Relaxed structures: Zr2Cu2Ga3

One point defect at a time was put into Zr2Cu2Ga3: Ga interstitial; Zr interstitial; H interstitial. The perfect cell has 28 atoms. Its lattice was held, and the atoms relaxed.

A neutral Ga interstitial in Zr2Cu2Ga3 (P21/m), 28-atom cell, relaxed in r2SCAN:
29
Lattice="4.0367 0 6.4969 4.0367 0 -6.4969 2.0184 8.7087 0" pbc="T T T"
Zr 4.042 2.748 -4.952
Ga 6.076 4.892 -4.861
Zr 5.948 8.041 -4.921
Ga 6.022 1.102 -3.684
Cu 4.032 5.411 -3.705
Cu 6.22 3.312 -2.9
Ga 4.052 7.585 -2.879
Ga 4.037 3.6 -2.094
Zr 6.061 5.956 -1.682
Zr 4.051 0.757 -1.646
Ga 8.073 3.687 -1.348
Ga 4.033 7.62 -0.487
Ga 8.082 7.576 -0.457
Cu 2.162 3.34 -0.421
Cu 5.909 3.34 -0.412
Ga 4.031 4.86 -0.042
Ga 2.018 1.138 0.358
Ga 6.056 1.133 0.352
Cu 8.076 5.39 0.374
Cu 4.027 6.499 1.541
Ga 6.027 4.902 1.627
Zr 6.176 8.006 1.589
Zr 4.03 2.599 1.656
Ga 6.088 1.132 2.83
Cu 4.03 4.962 3.182
Cu 5.891 3.34 3.586
Ga 4.029 7.561 3.628
Zr 4.025 0.772 4.821
Zr 6.054 5.964 4.791

A neutral Ga interstitial in Zr2Cu2Ga3 (P21/m), 28-atom cell, relaxed in PBEsol:
29
Lattice="4.0126 0 6.45 4.0126 0 -6.45 2.0063 8.6557 0" pbc="T T T"
Zr 4.018 2.732 -4.917
Zr 5.911 7.995 -4.886
Ga 6.043 4.873 -4.825
Ga 5.981 1.098 -3.653
Cu 4.008 5.358 -3.662
Cu 6.191 3.298 -2.881
Ga 4.025 7.534 -2.871
Ga 4.013 3.536 -2.083
Zr 6.024 5.924 -1.665
Zr 4.027 0.735 -1.629
Ga 8.024 3.653 -1.326
Ga 4.005 7.576 -0.492
Cu 2.152 3.323 -0.414
Cu 5.871 3.324 -0.406
Ga 8.035 7.532 -0.449
Ga 4.005 4.833 -0.058
Ga 6.026 1.131 0.346
Ga 2.001 1.132 0.352
Cu 8.029 5.359 0.376
Cu 4.006 6.466 1.524
Zr 4.006 2.583 1.64
Ga 5.989 4.884 1.614
Zr 6.14 7.965 1.574
Ga 6.056 1.131 2.816
Cu 4.005 4.937 3.168
Cu 5.848 3.33 3.557
Ga 4.007 7.513 3.602
Zr 4.001 0.766 4.779
Zr 6.018 5.93 4.76

A neutral Zr interstitial in Zr2Cu2Ga3 (P21/m), 28-atom cell, relaxed in r2SCAN:
29
Lattice="4.0367 0 6.4969 4.0367 0 -6.4969 2.0184 8.7087 0" pbc="T T T"
Zr 4.061 2.787 -5.055
Zr 6.128 5.988 -5.068
Zr 6.125 8.651 -5.093
Cu 4.048 5.198 -3.612
Ga 6.119 3.899 -3.532
Ga 4.176 7.549 -3.115
Cu 6.138 2.265 -1.93
Zr 4.05 0.642 -1.829
Ga 4.079 3.644 -1.689
Zr 6.12 6.085 -1.681
Ga 4.052 7.602 -0.489
Ga 8.227 7.579 -0.517
Cu 2.106 3.745 -0.268
Cu 6.106 3.726 -0.241
Ga 2.149 1.349 0.08
Cu 4.199 5.257 0.146
Ga 6.031 1.22 0.19
Cu 8.026 5.273 0.177
Zr 6.149 8.002 1.423
Zr 4.143 2.792 1.458
Ga 6.098 5.118 1.643
Ga 2.205 1.13 2.593
Ga 6.072 1.229 2.747
Cu 4.143 5.179 2.92
Ga 4.031 7.529 3.384
Cu 6.1 3.47 3.511
Zr 4.172 0.635 4.679
Zr 6.134 6.029 4.651
Ga 4.133 3.655 4.86

A neutral Zr interstitial in Zr2Cu2Ga3 (P21/m), 28-atom cell, relaxed in PBEsol:
29
Lattice="4.0126 0 6.45 4.0126 0 -6.45 2.0063 8.6557 0" pbc="T T T"
Zr 6.087 8.612 -5.077
Zr 4.027 2.764 -5.012
Zr 6.09 6.006 -5.009
Cu 4.024 5.146 -3.568
Ga 6.081 3.882 -3.537
Ga 4.155 7.491 -3.108
Cu 6.093 2.251 -1.936
Zr 4.04 0.603 -1.827
Ga 4.039 3.58 -1.652
Zr 6.084 6.038 -1.652
Ga 8.181 7.527 -0.512
Ga 4.03 7.557 -0.478
Cu 6.07 3.702 -0.229
Cu 2.084 3.769 -0.206
Ga 2.135 1.371 0.029
Ga 5.988 1.218 0.178
Cu 4.161 5.224 0.154
Cu 7.992 5.235 0.18
Zr 6.121 7.975 1.405
Zr 4.127 2.768 1.453
Ga 6.062 5.128 1.628
Ga 2.198 1.118 2.549
Ga 6.039 1.223 2.744
Cu 4.117 5.131 2.914
Ga 4.009 7.472 3.342
Cu 6.066 3.466 3.478
Zr 4.136 0.608 4.632
Zr 6.101 5.997 4.619
Ga 4.117 3.59 4.836

A neutral H interstitial in Zr2Cu2Ga3 (P21/m), 28-atom cell, relaxed in r2SCAN:
29
Lattice="4.0367 0 6.4969 4.0367 0 -6.4969 2.0184 8.7087 0" pbc="T T T"
Zr 3.967 2.724 -4.881
Ga 5.986 4.906 -4.867
Zr 5.986 7.913 -4.925
Ga 5.977 1.124 -3.652
Cu 3.963 5.308 -3.598
Cu 5.981 3.379 -2.894
Ga 4.098 7.566 -2.868
Ga 7.873 7.562 -2.869
Zr 3.97 0.818 -1.621
Ga 3.963 3.79 -1.619
Zr 5.985 5.937 -1.589
Cu 1.952 3.385 -0.353
Cu 5.982 3.37 -0.35
Ga 3.982 7.579 -0.411
Ga 7.99 7.576 -0.411
Cu 8.019 5.316 0.349
Ga 1.952 1.127 0.393
Ga 5.982 1.119 0.402
Cu 3.952 5.322 0.357
Zr 3.967 2.72 1.629
Ga 5.985 4.921 1.612
Zr 5.985 7.911 1.635
Ga 5.995 1.131 2.853
Cu 3.971 5.3 2.906
Cu 5.99 3.398 3.59
H 5.981 7.744 3.71
Zr 3.966 0.79 4.873
Ga 3.972 3.773 4.876
Zr 5.987 5.986 4.862

A neutral H interstitial in Zr2Cu2Ga3 (P21/m), 28-atom cell, relaxed in PBEsol:
29
Lattice="4.0126 0 6.45 4.0126 0 -6.45 2.0063 8.6557 0" pbc="T T T"
Zr 5.95 7.875 -4.893
Zr 3.944 2.707 -4.845
Ga 5.95 4.892 -4.825
Ga 5.944 1.119 -3.622
Cu 3.935 5.265 -3.565
Cu 5.945 3.362 -2.876
Ga 4.072 7.515 -2.856
Ga 7.828 7.509 -2.856
Zr 3.948 0.804 -1.612
Ga 3.939 3.754 -1.605
Zr 5.948 5.901 -1.58
Ga 3.959 7.532 -0.406
Ga 7.941 7.527 -0.406
Cu 1.939 3.376 -0.341
Cu 5.947 3.353 -0.344
Cu 7.973 5.279 0.343
Ga 1.942 1.126 0.384
Ga 5.945 1.114 0.396
Cu 3.927 5.286 0.35
Zr 3.944 2.704 1.616
Ga 5.949 4.902 1.596
Zr 5.949 7.868 1.619
Ga 5.956 1.129 2.84
Cu 3.952 5.257 2.892
Cu 5.954 3.386 3.558
H 5.947 7.698 3.685
Zr 3.941 0.782 4.841
Ga 3.948 3.738 4.843
Zr 5.951 5.95 4.83
